Relaxed structures: In2Al5As6Sb

In In2Al5As6Sb, one Al atom in 10 (site 1 of 5) was replaced by Zn, Sn or Pb. All runs used one cell of 28 atoms, in which the atoms and the lattice relaxed.

In2Al5As6Sb (Cm), relaxed in HSE06:
{"group": "Cm", "cell": {"a": 18.083, "b": 4.149, "c": 10.141, "beta": 112.15}, "sites": [["Al", "2a", 0.1536, 0, 0.4175], ["Al", "2a", 0.2118, 0.5, 0.1398], ["Al", "2a", 0.2873, 0, 0.8553], ["Al", "2a", 0.3562, 0.5, 0.5792], ["Al", "2a", 0.4979, 0.5, 0.0016], ["As", "2a", 0.1414, 0, 0.1654], ["As", "2a", 0.2258, 0.5, 0.9064], ["As", "2a", 0.288, 0, 0.6098], ["As", "2a", 0.3454, 0.5, 0.329], ["As", "2a", 0.4274, 0, 0.024], ["As", "2a", 0.4942, 0.5, 0.7574], ["In", "2a", 0.0752, 0.5, 0.7297], ["In", "2a", 0.4183, 0, 0.2767], ["Sb", "2a", 0.0776, 0.5, 0.4582]]}

Zn substituting for Al (site 1 of 5) in In2Al5As6Sb (Cm), 1 in 10, relaxed in r2SCAN:
28
Lattice="-0.0001 -8.1855 0.0008 -9.1226 2.0462 0.0168 -5.2638 -2.0455 -9.3976" pbc="T T T"
Al -5.346 -6.138 -9.371
Zn -5.304 -2.046 -9.352
As -6.688 -8.194 -9.185
As -6.688 -4.083 -9.186
Al -11.062 -6.155 -8.067
Al -11.05 -2.029 -8.061
As -12.454 -4.09 -7.839
As -12.446 -0.002 -7.834
In -7.822 -8.172 -6.843
In -7.807 -4.105 -6.84
As -9.371 -6.131 -6.289
As -9.347 -2.053 -6.289
Al -4.017 -6.141 -5.489
Al -3.978 -2.045 -5.501
Sb -5.647 -8.199 -5.09
Sb -5.639 -4.078 -5.087
Al -10.093 -6.14 -3.933
Al -10.109 -2.046 -3.939
As -2.369 -6.141 -3.654
As -2.364 -2.044 -3.643
In -6.72 -4.115 -2.528
In -6.704 0.022 -2.52
As -8.307 -2.043 -2.252
As -8.324 -6.142 -2.243
Al -3.32 -6.128 -1.334
Al -3.322 -2.057 -1.331
As -4.675 -4.093 -0.876
As -4.65 0 -0.867

Zn substituting for Al (site 1 of 5) in In2Al5As6Sb (Cm), 1 in 10, relaxed in PBEsol:
28
Lattice="-0.0003 -8.1617 0.0007 -9.0963 2.0401 0.0153 -5.2503 -2.0397 -9.3811" pbc="T T T"
Al -5.338 -6.121 -9.35
Zn -5.294 -2.04 -9.33
As -6.667 -8.181 -9.171
As -6.667 -4.06 -9.172
Al -11.035 -6.139 -8.053
Al -11.022 -2.022 -8.047
As -12.422 -4.078 -7.834
As -12.424 -0.003 -7.835
In -7.805 -8.148 -6.837
In -7.788 -4.094 -6.834
As -9.345 -6.113 -6.276
As -9.32 -2.048 -6.277
Al -4.005 -6.124 -5.483
Al -3.964 -2.038 -5.497
Sb -5.639 -8.176 -5.084
Sb -5.629 -4.065 -5.08
Al -10.057 -6.122 -3.92
Al -10.076 -2.04 -3.928
As -2.362 -6.124 -3.647
As -2.357 -2.037 -3.636
In -6.696 -4.104 -2.525
In -6.68 0.024 -2.517
As -8.297 -6.125 -2.222
As -8.275 -2.037 -2.243
Al -3.313 -6.11 -1.335
Al -3.314 -2.051 -1.332
As -4.661 -4.081 -0.874
As -4.637 0 -0.866

Zn substituting for Al (site 1 of 5) in In2Al5As6Sb (Cm), 1 in 10, relaxed in HSE06:
28
Lattice="0.0023 -8.1985 0.0001 -9.1283 2.0522 0.0121 -5.2713 -2.048 -9.4063" pbc="T T T"
Al -5.353 -6.147 -9.379
Zn -5.308 -2.047 -9.356
As -6.704 -8.197 -9.195
As -6.703 -4.097 -9.193
Al -11.067 -6.16 -8.075
Al -11.053 -2.032 -8.067
As -12.464 -4.093 -7.849
As -12.445 -0.001 -7.834
In -7.83 -8.182 -6.85
In -7.812 -4.111 -6.845
As -9.37 -6.137 -6.3
As -9.344 -2.057 -6.298
Al -4.022 -6.149 -5.493
Al -3.981 -2.045 -5.5
Sb -5.653 -8.212 -5.099
Sb -5.644 -4.083 -5.094
Al -10.103 -6.146 -3.946
Al -10.118 -2.046 -3.948
As -2.372 -6.15 -3.659
As -2.366 -2.048 -3.644
In -6.727 -4.116 -2.537
In -6.709 0.021 -2.528
As -8.322 -6.151 -2.265
As -8.311 -2.044 -2.26
Al -3.326 -6.134 -1.341
Al -3.328 -2.062 -1.335
As -4.686 -4.098 -0.885
As -4.657 0.001 -0.874

Sn substituting for Al (site 1 of 5) in In2Al5As6Sb (Cm), 1 in 10, relaxed in r2SCAN:
28
Lattice="-0.0042 -8.3933 0.0005 -9.1235 2.0938 -0.0229 -5.3073 -2.1003 -9.436" pbc="T T T"
Sn -5.425 -2.106 -9.31
As -6.848 -8.191 -9.218
As -6.852 -4.404 -9.202
Al -11.061 -6.269 -8.13
Al -11.031 -2.133 -8.133
As -12.462 -4.194 -7.907
As -12.284 -0.009 -7.796
In -7.881 -8.367 -6.799
In -7.841 -4.236 -6.77
As -9.406 -6.287 -6.314
As -9.343 -2.118 -6.346
Al -4.084 -6.297 -5.507
Al -4.056 -2.098 -5.471
Sb -5.615 -8.398 -5.158
Sb -5.596 -4.191 -5.135
Al -10.183 -6.303 -3.98
Al -10.148 -2.102 -4
As -2.383 -6.288 -3.689
As -2.374 -2.108 -3.662
In -6.763 -4.185 -2.6
In -6.696 -0.017 -2.588
As -8.291 -6.313 -2.389
As -8.312 -2.084 -2.339
Al -3.383 -6.257 -1.405
Al -3.379 -2.143 -1.392
As -4.722 -4.198 -0.935
As -4.625 -0.004 -0.916
Al -0.01 -4.192 -0.009

Sn substituting for Al (site 1 of 5) in In2Al5As6Sb (Cm), 1 in 10, relaxed in PBEsol:
28
Lattice="-0.0128 -8.3912 0.0006 -9.0777 2.0838 -0.0191 -5.2801 -2.1052 -9.4099" pbc="T T T"
Sn -5.411 -2.116 -9.29
As -6.808 -8.2 -9.185
As -6.816 -4.407 -9.167
Al -11.02 -6.277 -8.109
Al -10.986 -2.143 -8.115
As -12.398 -4.202 -7.884
As -12.244 -0.018 -7.792
In -7.855 -8.377 -6.777
In -7.82 -4.247 -6.744
As -9.371 -6.301 -6.29
As -9.303 -2.123 -6.327
Al -4.066 -6.296 -5.495
Al -4.048 -2.1 -5.464
Sb -5.598 -8.393 -5.144
Sb -5.578 -4.196 -5.117
Al -10.142 -6.315 -3.955
Al -10.101 -2.111 -3.982
As -2.371 -6.287 -3.68
As -2.365 -2.11 -3.658
In -6.728 -4.194 -2.581
In -6.651 -0.027 -2.575
As -8.245 -6.322 -2.372
As -8.261 -2.089 -2.33
Al -3.369 -6.263 -1.405
Al -3.366 -2.145 -1.393
As -4.69 -4.203 -0.926
As -4.591 -0.007 -0.91
Al -9.08 -2.107 -0.026

Sn substituting for Al (site 1 of 5) in In2Al5As6Sb (Cm), 1 in 10, relaxed in HSE06:
28
Lattice="-0.003 -8.3885 -0.0055 -9.1393 2.0939 -0.0313 -5.3263 -2.1051 -9.412" pbc="T T T"
As -6.874 -8.194 -9.218
As -6.881 -4.413 -9.198
Sn -5.454 -2.116 -9.233
Al -11.074 -6.264 -8.108
Al -11.047 -2.137 -8.118
As -12.49 -4.194 -7.902
As -12.287 -0.012 -7.784
In -7.9 -8.361 -6.802
In -7.842 -4.235 -6.76
As -9.407 -6.277 -6.298
As -9.347 -2.123 -6.344
Al -4.103 -6.295 -5.499
Al -4.071 -2.099 -5.464
Sb -5.636 -8.397 -5.162
Sb -5.609 -4.191 -5.116
Al -10.2 -6.3 -3.967
Al -10.17 -2.101 -4.005
As -2.39 -6.286 -3.693
As -2.382 -2.109 -3.664
In -6.796 -4.196 -2.591
In -6.716 -0.015 -2.589
As -8.321 -6.32 -2.357
As -8.325 -2.084 -2.352
Al -3.396 -6.246 -1.416
Al -3.394 -2.147 -1.403
As -4.742 -4.194 -0.948
As -4.639 -0.005 -0.932
Al -0.014 -4.191 -0.019

Pb substituting for Al (site 1 of 5) in In2Al5As6Sb (Cm), 1 in 10, relaxed in r2SCAN:
28
Lattice="0.0012 -8.3989 -0.0002 -9.1527 2.101 -0.0221 -5.3214 -2.0992 -9.4543" pbc="T T T"
Pb -5.435 -2.101 -9.32
As -6.921 -8.139 -9.226
As -6.92 -4.454 -9.206
Al -11.079 -6.261 -8.15
Al -11.043 -2.136 -8.138
As -12.496 -4.19 -7.918
As -12.245 -0.006 -7.762
In -7.909 -8.356 -6.798
In -7.851 -4.241 -6.766
As -9.436 -6.275 -6.324
As -9.354 -2.122 -6.346
Al -4.091 -6.301 -5.515
Al -4.035 -2.098 -5.475
Sb -5.615 -8.416 -5.184
Sb -5.589 -4.183 -5.155
Al -10.21 -6.3 -3.996
Al -10.179 -2.097 -4
As -2.39 -6.292 -3.691
As -2.374 -2.108 -3.65
In -6.791 -4.178 -2.637
In -6.71 -0.019 -2.616
As -8.286 -6.317 -2.472
As -8.341 -2.079 -2.336
Al -3.413 -6.25 -1.412
Al -3.407 -2.149 -1.393
As -4.768 -4.197 -0.957
As -4.649 -0.004 -0.921
Al -0.013 -4.192 -0.002

Pb substituting for Al (site 1 of 5) in In2Al5As6Sb (Cm), 1 in 10, relaxed in PBEsol:
28
Lattice="0.0002 -8.3826 0.0006 -9.116 2.0958 -0.0196 -5.2977 -2.0948 -9.4412" pbc="T T T"
Pb -5.429 -2.099 -9.309
As -6.887 -8.118 -9.205
As -6.891 -4.452 -9.184
Al -11.039 -6.249 -8.141
Al -11 -2.132 -8.13
As -12.438 -4.181 -7.904
As -12.216 -0.007 -7.768
In -7.881 -8.34 -6.787
In -7.826 -4.237 -6.751
As -9.405 -6.268 -6.31
As -9.316 -2.116 -6.336
Al -4.069 -6.29 -5.507
Al -4.022 -2.091 -5.473
Sb -5.598 -8.395 -5.176
Sb -5.57 -4.177 -5.145
Al -10.168 -6.291 -3.979
Al -10.136 -2.092 -3.992
As -2.374 -6.279 -3.685
As -2.365 -2.105 -3.647
In -6.762 -4.171 -2.63
In -6.672 -0.017 -2.608
As -8.247 -6.307 -2.452
As -8.297 -2.071 -2.333
Al -3.397 -6.239 -1.414
Al -3.395 -2.145 -1.395
As -4.747 -4.191 -0.955
As -4.623 -0.003 -0.919
Al -9.111 -2.088 -0.02

Pb substituting for Al (site 1 of 5) in In2Al5As6Sb (Cm), 1 in 10, relaxed in HSE06:
28
Lattice="0.0006 -8.3985 -0.0029 -9.1563 2.1003 -0.023 -5.3253 -2.1025 -9.4467" pbc="T T T"
Pb -5.453 -2.108 -9.296
As -6.923 -8.139 -9.224
As -6.925 -4.466 -9.205
Al -11.082 -6.263 -8.139
Al -11.046 -2.138 -8.132
As -12.499 -4.192 -7.912
As -12.256 -0.009 -7.766
In -7.912 -8.354 -6.8
In -7.849 -4.245 -6.763
As -9.431 -6.273 -6.315
As -9.348 -2.124 -6.348
Al -4.098 -6.302 -5.51
Al -4.045 -2.098 -5.476
Sb -5.623 -8.415 -5.184
Sb -5.594 -4.185 -5.145
Al -10.215 -6.302 -3.987
Al -10.183 -2.098 -4.004
As -2.391 -6.292 -3.692
As -2.378 -2.11 -3.655
In -6.804 -4.187 -2.634
In -6.713 -0.019 -2.615
As -8.296 -6.323 -2.451
As -8.338 -2.08 -2.343
Al -3.415 -6.246 -1.415
Al -3.411 -2.153 -1.397
As -4.777 -4.197 -0.961
As -4.652 -0.004 -0.927
Al -0.005 -4.194 -0.008
